Relaxed structures: Ta2O5

In Ta2O5, a fraction x of the Ta atoms was replaced by Nb. Every composition used one cell of 14 atoms with 4 of these sites, and the atoms and the lattice relaxed.

Ta3NbO10 (Pm), relaxed in LDA:
{"group": "Pm", "cell": {"a": 5.622, "b": 3.521, "c": 11.761, "beta": 90.03}, "sites": [["Nb", "1b", 0.17, 0.5, 0.8606], ["O", "1a", 0.2159, 0, 0.3909], ["O", "1a", 0.2838, 0, 0.8904], ["O", "1a", 0.716, 0, 0.109], ["O", "1a", 0.7851, 0, 0.6097], ["O", "1b", 0, 0.5, 0.0002], ["O", "1b", 0.0768, 0.5, 0.2376], ["O", "1b", 0.4231, 0.5, 0.7368], ["O", "1b", 0.5011, 0.5, 0.4995], ["O", "1b", 0.5767, 0.5, 0.2623], ["O", "1b", 0.9234, 0.5, 0.7631], ["Ta", "1b", 0.3287, 0.5, 0.3603], ["Ta", "1b", 0.6711, 0.5, 0.6396], ["Ta", "1b", 0.8283, 0.5, 0.14]]}

TaNbO5 (Pmc21), relaxed in LDA:
{"group": "Pmc2_1", "cell": {"a": 3.518, "b": 5.6, "c": 11.846}, "sites": [["Nb", "2b", 0.5, 0.0845, 0.3601], ["O", "2a", 0, 0.0314, 0.8888], ["O", "2a", 0, 0.4675, 0.1112], ["O", "2b", 0.5, 0.1646, 0.7348], ["O", "2b", 0.5, 0.251, 0.4998], ["O", "2b", 0.5, 0.335, 0.2649], ["Ta", "2b", 0.5, 0.417, 0.6404]]}

TaNb3O10 (Pm), relaxed in LDA:
{"group": "Pm", "cell": {"a": 5.594, "b": 3.514, "c": 11.871, "beta": 90.02}, "sites": [["Nb", "1b", 0.1649, 0.5, 0.1396], ["Nb", "1b", 0.3343, 0.5, 0.6401], ["Nb", "1b", 0.6653, 0.5, 0.3601], ["O", "1a", 0.2181, 0, 0.6112], ["O", "1a", 0.283, 0, 0.1119], ["O", "1a", 0.7168, 0, 0.8888], ["O", "1a", 0.7828, 0, 0.3883], ["O", "1b", 0.0855, 0.5, 0.7652], ["O", "1b", 0.4148, 0.5, 0.266], ["O", "1b", 0.5009, 0.5, 0.5005], ["O", "1b", 0.5852, 0.5, 0.7349], ["O", "1b", 0.915, 0.5, 0.2341], ["O", "1b", 0, 0.5, 0.9997], ["Ta", "1b", 0.8332, 0.5, 0.8597]]}

Nb2O5 (Pbam), relaxed in LDA:
{"group": "Pbam", "cell": {"a": 5.584, "b": 11.886, "c": 3.509}, "sites": [["Nb", "4h", 0.1662, 0.8603, 0.5], ["O", "2b", 0, 0, 0.5], ["O", "4g", 0.2154, 0.3886, 0], ["O", "4h", 0.0839, 0.2342, 0.5]]}
